Relaxed structures: Pt3Pd7

Films of Pt3Pd7 with (100) faces were cut to different thicknesses. Each has the bulk's composition, and bare surfaces. Indices refer to the conventional cell of the ordered crystal (C2/m). On the cubic axes of the simpler crystal in which Pd and Pt aren't told apart, (100) is of the type {110}. The in-plane lattice was held at the bulk's, and all atoms relaxed.

Pt3Pd7 (C2/m), relaxed in PBEsol:
{"group": "C2/m", "cell": {"a": 14.002, "b": 3.889, "c": 5.49, "beta": 101.39}, "sites": [["Pd", "2a", 0, 0, 0], ["Pd", "4i", 0.0996, 0.5, 0.7982], ["Pd", "4i", 0.1006, 0.5, 0.299], ["Pd", "4i", 0.1997, 0, 0.5994], ["Pt", "2c", 0, 0, 0.5], ["Pt", "4i", 0.1998, 0, 0.0981]]}

The (100) surface of Pt3Pd7 (C2/m), 6.9 Å film, relaxed in r2SCAN:
10
Lattice="5.53 0.0001 0 0 3.9203 0 0 0 18.4878" pbc="T T F"
Pd 1.382 1.962 6.541
Pt 4.147 1.962 6.669
Pd 0.01 0.002 7.806
Pd 2.754 0.002 7.806
Pt 1.382 1.962 9.244
Pd 4.147 1.962 9.244
Pd 0.01 0.002 10.682
Pd 2.754 0.002 10.682
Pt 4.147 1.962 11.818
Pd 1.382 1.962 11.947

The (100) surface of Pt3Pd7 (C2/m), 6.9 Å film, relaxed in PBEsol:
10
Lattice="5.4905 0.0001 0 0 3.8889 0 0 0 18.4878" pbc="T T F"
Pd 1.372 1.946 6.565
Pt 4.118 1.946 6.668
Pd 0.007 0.002 7.821
Pd 2.737 0.002 7.821
Pt 1.372 1.946 9.244
Pd 4.118 1.946 9.244
Pd 0.007 0.002 10.667
Pd 2.737 0.002 10.667
Pt 4.118 1.946 11.82
Pd 1.372 1.946 11.923

The (100) surface of Pt3Pd7 (C2/m), 13.7 Å film, relaxed in r2SCAN:
20
Lattice="5.53 0.0001 0 0 3.9203 0 0 0 25.3555" pbc="T T F"
Pd 1.383 1.963 6.507
Pt 4.152 1.963 6.651
Pd 0.007 0.003 7.799
Pd 2.762 0.003 7.796
Pt 1.383 1.963 9.211
Pd 4.146 1.963 9.278
Pd 2.747 0.003 10.615
Pd 5.529 0.003 10.622
Pd 1.377 1.963 11.973
Pt 4.14 1.963 11.981
Pd 0.004 0.003 13.382
Pt 2.772 0.003 13.374
Pd 1.383 1.963 14.733
Pd 4.165 1.963 14.74
Pd 2.766 0.003 16.077
Pt 5.529 0.003 16.144
Pd 1.374 1.963 17.556
Pd 4.15 1.963 17.56
Pt 2.76 0.003 18.705
Pd 5.529 0.003 18.849

The (100) surface of Pt3Pd7 (C2/m), 13.7 Å film, relaxed in PBEsol:
20
Lattice="5.4905 0.0001 0 0 3.8889 0 0 0 25.3555" pbc="T T F"
Pd 1.374 1.947 6.553
Pt 4.124 1.947 6.677
Pd 0.007 0.003 7.838
Pd 2.745 0.003 7.834
Pt 1.375 1.947 9.238
Pd 4.119 1.947 9.296
Pd 0.002 0.003 10.635
Pd 2.734 0.003 10.627
Pd 1.37 1.947 11.979
Pt 4.113 1.947 11.988
Pd 0.002 0.003 13.376
Pt 2.75 0.003 13.367
Pd 1.369 1.947 14.721
Pd 4.129 1.947 14.728
Pd 2.743 0.003 16.06
Pt 5.487 0.003 16.117
Pd 1.364 1.947 17.518
Pd 4.118 1.947 17.522
Pt 2.738 0.003 18.678
Pd 5.488 0.003 18.802

The (100) surface of Pt3Pd7 (C2/m), 20.6 Å film, relaxed in r2SCAN:
30
Lattice="5.53 0.0001 0 0 3.9203 0 0 0 32.2232" pbc="T T F"
Pd 1.39 1.964 6.474
Pt 4.16 1.964 6.624
Pd 0.014 0.004 7.775
Pd 2.768 0.004 7.766
Pt 1.386 1.964 9.186
Pd 4.151 1.964 9.255
Pd 0.003 0.004 10.601
Pd 2.749 0.004 10.582
Pd 1.385 1.964 11.957
Pt 4.14 1.964 11.964
Pd 0.009 0.004 13.357
Pt 2.778 0.004 13.355
Pd 1.392 1.964 14.724
Pd 4.159 1.964 14.727
Pd 2.764 0.004 16.112
Pt 5.529 0.004 16.112
Pd 1.37 1.964 17.497
Pd 4.137 1.964 17.5
Pt 2.75 0.004 18.868
Pd 5.52 0.004 18.866
Pt 1.388 1.964 20.259
Pd 4.144 1.964 20.266
Pd 2.78 0.004 21.641
Pd 5.526 0.004 21.622
Pd 1.378 1.964 22.968
Pt 4.142 1.964 23.037
Pd 5.514 0.004 24.448
Pd 2.76 0.004 24.457
Pt 1.369 1.964 25.599
Pd 4.139 1.964 25.749

The (100) surface of Pt3Pd7 (C2/m), 20.6 Å film, relaxed in PBEsol:
30
Lattice="5.4905 0.0001 0 0 3.8889 0 0 0 32.2232" pbc="T T F"
Pd 1.379 1.948 6.549
Pt 4.127 1.948 6.676
Pd 0.012 0.004 7.838
Pd 2.749 0.004 7.831
Pt 1.378 1.948 9.239
Pd 4.123 1.948 9.298
Pd 0.006 0.004 10.637
Pd 2.736 0.004 10.624
Pd 1.376 1.948 11.988
Pt 4.114 1.948 11.996
Pd 0.007 0.004 13.376
Pt 2.754 0.004 13.376
Pd 1.379 1.948 14.735
Pd 4.126 1.948 14.738
Pd 2.745 0.004 16.112
Pt 5.49 0.004 16.112
Pd 1.364 1.948 17.485
Pd 4.111 1.948 17.489
Pt 2.735 0.004 18.847
Pd 5.483 0.004 18.847
Pt 1.375 1.948 20.228
Pd 4.113 1.948 20.235
Pd 2.753 0.004 21.6
Pd 5.483 0.004 21.586
Pd 1.366 1.948 22.925
Pt 4.111 1.948 22.984
Pd 2.74 0.004 24.392
Pd 5.478 0.004 24.385
Pt 1.362 1.948 25.547
Pd 4.111 1.948 25.674
